Relaxed structures: MgPt5Pd2

In MgPt5Pd2, every Mg atom was replaced by Cd, In or Hg. Each began in the structure of MgPt5Pd2, and the atoms and the lattice relaxed within its symmetry.

MgPt5Pd2 (I4/mmm), relaxed in PBEsol (VASP):
{"group": "I4/mmm", "cell": {"a": 3.89, "c": 15.674}, "sites": [["Mg", "2a", 0, 0, 0], ["Pd", "4e", 0, 0, 0.2533], ["Pt", "2b", 0, 0, 0.5], ["Pt", "8g", 0, 0.5, 0.1238]]}

MgPt5Pd2 (I4/mmm), relaxed in LDA+SOC (our DFT code):
{"group": "I4/mmm", "cell": {"a": 3.86, "c": 15.569}, "sites": [["Mg", "2a", 0, 0, 0], ["Pd", "4e", 0, 0, 0.2531], ["Pt", "2b", 0, 0, 0.5], ["Pt", "8g", 0, 0.5, 0.1239]]}

MgPt5Pd2 (I4/mmm), relaxed in SOGGA11 (VASP):
{"group": "I4/mmm", "cell": {"a": 3.912, "c": 15.822}, "sites": [["Mg", "2a", 0, 0, 0], ["Pd", "4e", 0, 0, 0.254], ["Pt", "2b", 0, 0, 0.5], ["Pt", "8g", 0, 0.5, 0.1232]]}

MgPt5Pd2 (I4/mmm), relaxed in HSE06 (our DFT code):
{"group": "I4/mmm", "cell": {"a": 3.893, "c": 15.82}, "sites": [["Mg", "2a", 0, 0, 0], ["Pd", "4e", 0, 0, 0.254], ["Pt", "2b", 0, 0, 0.5], ["Pt", "8g", 0, 0.5, 0.1224]]}

InPt5Pd2 (I4/mmm), relaxed in PBEsol (VASP):
{"group": "I4/mmm", "cell": {"a": 3.956, "c": 15.674}, "sites": [["In", "2a", 0, 0, 0], ["Pd", "4e", 0, 0, 0.2524], ["Pt", "2b", 0, 0, 0.5], ["Pt", "8g", 0, 0.5, 0.1268]]}

InPt5Pd2 (I4/mmm), relaxed in LDA+SOC (our DFT code):
{"group": "I4/mmm", "cell": {"a": 3.927, "c": 15.564}, "sites": [["In", "2a", 0, 0, 0], ["Pd", "4e", 0, 0, 0.2522], ["Pt", "2b", 0, 0, 0.5], ["Pt", "8g", 0, 0.5, 0.127]]}

InPt5Pd2 (I4/mmm), relaxed in SOGGA11 (VASP):
{"group": "I4/mmm", "cell": {"a": 3.986, "c": 15.831}, "sites": [["In", "2a", 0, 0, 0], ["Pd", "4e", 0, 0, 0.253], ["Pt", "2b", 0, 0, 0.5], ["Pt", "8g", 0, 0.5, 0.1266]]}

InPt5Pd2 (I4/mmm), relaxed in HSE06 (our DFT code):
{"group": "I4/mmm", "cell": {"a": 3.959, "c": 15.841}, "sites": [["In", "2a", 0, 0, 0], ["Pd", "4e", 0, 0, 0.2527], ["Pt", "2b", 0, 0, 0.5], ["Pt", "8g", 0, 0.5, 0.1258]]}

HgPt5Pd2 (I4/mmm), relaxed in PBEsol (VASP):
{"group": "I4/mmm", "cell": {"a": 3.949, "c": 15.798}, "sites": [["Hg", "2a", 0, 0, 0], ["Pd", "4e", 0, 0, 0.2518], ["Pt", "2b", 0, 0, 0.5], ["Pt", "8g", 0, 0.5, 0.1287]]}

HgPt5Pd2 (I4/mmm), relaxed in LDA+SOC (our DFT code):
{"group": "I4/mmm", "cell": {"a": 3.918, "c": 15.673}, "sites": [["Hg", "2a", 0, 0, 0], ["Pd", "4e", 0, 0, 0.2515], ["Pt", "2b", 0, 0, 0.5], ["Pt", "8g", 0, 0.5, 0.1285]]}

HgPt5Pd2 (I4/mmm), relaxed in SOGGA11 (VASP):
{"group": "I4/mmm", "cell": {"a": 3.972, "c": 15.925}, "sites": [["Hg", "2a", 0, 0, 0], ["Pd", "4e", 0, 0, 0.2522], ["Pt", "2b", 0, 0, 0.5], ["Pt", "8g", 0, 0.5, 0.128]]}

HgPt5Pd2 (I4/mmm), relaxed in HSE06 (our DFT code):
{"group": "I4/mmm", "cell": {"a": 3.956, "c": 15.928}, "sites": [["Hg", "2a", 0, 0, 0], ["Pd", "4e", 0, 0, 0.2527], ["Pt", "2b", 0, 0, 0.5], ["Pt", "8g", 0, 0.5, 0.1276]]}
